Relaxed structures: Ba2CuTeO6

In Ba2CuTeO6, every Ba atom was replaced by Sr or Pb. Each began in the structure of Ba2CuTeO6, and the atoms and the lattice relaxed within its symmetry.

Sr2CuTeO6 (I4/mmm), held on the lattice of Ba2CuTeO6, spin-polarized, relaxed in PBEsol (GPAW) (doubtful):
{"group": "I4/mmm", "cell": {"a": 5.658, "c": 8.321}, "sites": [["Cu", "2a", 0, 0, 0], ["O", "4e", 0, 0, 0.2669], ["O", "8h", 0.2446, 0.2446, 0.5], ["Sr", "4d", 0, 0.5, 0.25], ["Te", "2b", 0, 0, 0.5]]}
